Relaxed structures: Sc3InN4

In Sc3InN4, one In atom in 4 was replaced by Mg or Al. All runs used one cell of 32 atoms, in which the atoms and the lattice relaxed.

Mg substituting for In in Sc3InN4 (Cmmm), 1 in 4, relaxed in PBEsol (VASP):
{"group": "Fmmm", "cell": {"a": 6.378, "b": 12.683, "c": 18.084}, "sites": [["In", "4b", 0, 0, 0.5], ["In", "8c", 0, 0.25, 0.25], ["Mg", "4a", 0, 0, 0], ["N", "8i", 0, 0, 0.1263], ["N", "8i", 0, 0, 0.3713], ["N", "16k", 0.25, 0.1207, 0.25], ["N", "16m", 0, 0.2498, 0.3786], ["N", "16o", 0.2467, 0.1282, 0], ["Sc", "8h", 0, 0.2487, 0], ["Sc", "8i", 0, 0, 0.2496], ["Sc", "32p", 0.2485, 0.1241, 0.1233]]}

Al substituting for In in Sc3InN4 (Cmmm), 1 in 4, relaxed in PBEsol (VASP):
{"group": "Fmmm", "cell": {"a": 6.361, "b": 12.616, "c": 18.03}, "sites": [["Al", "4a", 0, 0, 0], ["In", "4b", 0, 0, 0.5], ["In", "8c", 0, 0.25, 0.25], ["N", "8i", 0, 0, 0.1212], ["N", "8i", 0, 0, 0.3712], ["N", "16k", 0.25, 0.1203, 0.25], ["N", "16m", 0, 0.2488, 0.3796], ["N", "16o", 0.2351, 0.1226, 0], ["Sc", "8h", 0, 0.2486, 0], ["Sc", "8i", 0, 0, 0.2498], ["Sc", "32p", 0.2488, 0.1241, 0.1236]]}
